Relaxed structures: MgZnAs2O7

The Mg and Zn atoms of MgZnAs2O7 were arranged in different patterns on the sites that they share. All patterns used one cell of 22 atoms with 4 of these sites, and the atoms and the lattice relaxed.

MgZnAs2O7 (C2), C2 order with 100% unlike pairs, relaxed in PBEsol (VASP) (doubtful: the cell's symmetry or starting geometry may have kept it from a lower structure):
{"group": "C2", "cell": {"a": 6.555, "b": 8.538, "c": 4.81, "beta": 103.76}, "sites": [["As", "4c", 0.2322, 0.0001, 0.9013], ["Mg", "2b", 0, 0.6805, 0.5], ["O", "2a", 0, 0.0493, 0], ["O", "4c", 0.0931, 0.4914, 0.7723], ["O", "4c", 0.2157, 0.8309, 0.7189], ["O", "4c", 0.2446, 0.1631, 0.6989], ["Zn", "2b", 0, 0.299, 0.5]]}
